Relaxed structures: CaPd2Ge2

In CaPd2Ge2, every Pd atom was replaced by Rh, Pt or Au. Each began in the structure of CaPd2Ge2, and the atoms and the lattice relaxed within its symmetry.

CaPd2Ge2 (I4/mmm), relaxed in r2SCAN+SOC (our DFT code):
{"group": "I4/mmm", "cell": {"a": 4.292, "c": 10.174}, "sites": [["Ca", "2a", 0, 0, 0], ["Ge", "4e", 0, 0, 0.3766], ["Pd", "4d", 0, 0.5, 0.25]]}

CaPd2Ge2 (I4/mmm), relaxed in r2SCAN-L (VASP):
{"group": "I4/mmm", "cell": {"a": 4.301, "c": 10.252}, "sites": [["Ca", "2a", 0, 0, 0], ["Ge", "4e", 0, 0, 0.3781], ["Pd", "4d", 0, 0.5, 0.25]]}

CaPd2Ge2 (I4/mmm), relaxed in HSE06 (our DFT code):
{"group": "I4/mmm", "cell": {"a": 4.344, "c": 9.987}, "sites": [["Ca", "2a", 0, 0, 0], ["Ge", "4e", 0, 0, 0.3751], ["Pd", "4d", 0, 0.5, 0.25]]}

CaRh2Ge2 (I4/mmm), relaxed in r2SCAN+SOC (our DFT code):
{"group": "I4/mmm", "cell": {"a": 4.143, "c": 10.403}, "sites": [["Ca", "2a", 0, 0, 0], ["Ge", "4e", 0, 0, 0.3734], ["Rh", "4d", 0, 0.5, 0.25]]}

CaRh2Ge2 (I4/mmm), relaxed in r2SCAN-L (VASP):
{"group": "I4/mmm", "cell": {"a": 4.162, "c": 10.454}, "sites": [["Ca", "2a", 0, 0, 0], ["Ge", "4e", 0, 0, 0.3745], ["Rh", "4d", 0, 0.5, 0.25]]}

CaPt2Ge2 (I4/mmm), unstable to distortion according to a learned potential, relaxed in PBEsol (our DFT code):
{"group": "I4/mmm", "cell": {"a": 4.31, "c": 10.04}, "sites": [["Ca", "2a", 0, 0, 0], ["Ge", "4e", 0, 0, 0.3749], ["Pt", "4d", 0, 0.5, 0.25]]}

CaPt2Ge2 (I4/mmm), unstable to distortion according to a learned potential, relaxed in LDA (GPAW):
{"group": "I4/mmm", "cell": {"a": 4.268, "c": 9.975}, "sites": [["Ca", "2a", 0, 0, 0], ["Ge", "4e", 0, 0, 0.3756], ["Pt", "4d", 0, 0.5, 0.25]]}

CaPt2Ge2 (I4/mmm), unstable to distortion according to a learned potential, relaxed in r2SCAN+SOC (our DFT code):
{"group": "I4/mmm", "cell": {"a": 4.327, "c": 10.092}, "sites": [["Ca", "2a", 0, 0, 0], ["Ge", "4e", 0, 0, 0.3745], ["Pt", "4d", 0, 0.5, 0.25]]}

CaPt2Ge2 (I4/mmm), unstable to distortion according to a learned potential, relaxed in r2SCAN-L (VASP):
{"group": "I4/mmm", "cell": {"a": 4.386, "c": 10.048}, "sites": [["Ca", "2a", 0, 0, 0], ["Ge", "4e", 0, 0, 0.3736], ["Pt", "4d", 0, 0.5, 0.25]]}

CaPt2Ge2 (I4/mmm), unstable to distortion according to a learned potential, relaxed in HSE06 (our DFT code):
{"group": "I4/mmm", "cell": {"a": 4.364, "c": 9.972}, "sites": [["Ca", "2a", 0, 0, 0], ["Ge", "4e", 0, 0, 0.3729], ["Pt", "4d", 0, 0.5, 0.25]]}

CaAu2Ge2 (I4/mmm), relaxed in LDA (GPAW):
{"group": "I4/mmm", "cell": {"a": 4.396, "c": 10.157}, "sites": [["Au", "4d", 0, 0.5, 0.25], ["Ca", "2a", 0, 0, 0], ["Ge", "4e", 0, 0, 0.3814]]}

CaAu2Ge2 (I4/mmm), relaxed in r2SCAN-L (VASP):
{"group": "I4/mmm", "cell": {"a": 4.481, "c": 10.419}, "sites": [["Au", "4d", 0, 0.5, 0.25], ["Ca", "2a", 0, 0, 0], ["Ge", "4e", 0, 0, 0.3829]]}

CaAu2Ge2 (I4/mmm), held on the lattice of CaPd2Ge2, relaxed in r2SCAN (our DFT code):
{"group": "I4/mmm", "cell": {"a": 4.287, "c": 10.189}, "sites": [["Au", "4d", 0, 0.5, 0.25], ["Ca", "2a", 0, 0, 0], ["Ge", "4e", 0, 0, 0.3853]]}

CaAu2Ge2 (I4/mmm), held on the lattice of CaPd2Ge2, relaxed in PBEsol (our DFT code):
{"group": "I4/mmm", "cell": {"a": 4.253, "c": 10.155}, "sites": [["Au", "4d", 0, 0.5, 0.25], ["Ca", "2a", 0, 0, 0], ["Ge", "4e", 0, 0, 0.3852]]}

CaAu2Ge2 (I4/mmm), held on the lattice of CaPd2Ge2, relaxed in LDA (GPAW):
{"group": "I4/mmm", "cell": {"a": 4.213, "c": 10.053}, "sites": [["Au", "4d", 0, 0.5, 0.25], ["Ca", "2a", 0, 0, 0], ["Ge", "4e", 0, 0, 0.3855]]}

CaAu2Ge2 (I4/mmm), held on the lattice of CaPd2Ge2, relaxed in r2SCAN+SOC (our DFT code):
{"group": "I4/mmm", "cell": {"a": 4.292, "c": 10.174}, "sites": [["Au", "4d", 0, 0.5, 0.25], ["Ca", "2a", 0, 0, 0], ["Ge", "4e", 0, 0, 0.3847]]}

CaAu2Ge2 (I4/mmm), held on the lattice of CaPd2Ge2, relaxed in r2SCAN-L (VASP):
{"group": "I4/mmm", "cell": {"a": 4.301, "c": 10.25}, "sites": [["Au", "4d", 0, 0.5, 0.25], ["Ca", "2a", 0, 0, 0], ["Ge", "4e", 0, 0, 0.3862]]}

CaAu2Ge2 (I4/mmm), held on the lattice of CaPd2Ge2, relaxed in HSE06 (our DFT code):
{"group": "I4/mmm", "cell": {"a": 4.343, "c": 9.991}, "sites": [["Au", "4d", 0, 0.5, 0.25], ["Ca", "2a", 0, 0, 0], ["Ge", "4e", 0, 0, 0.3834]]}
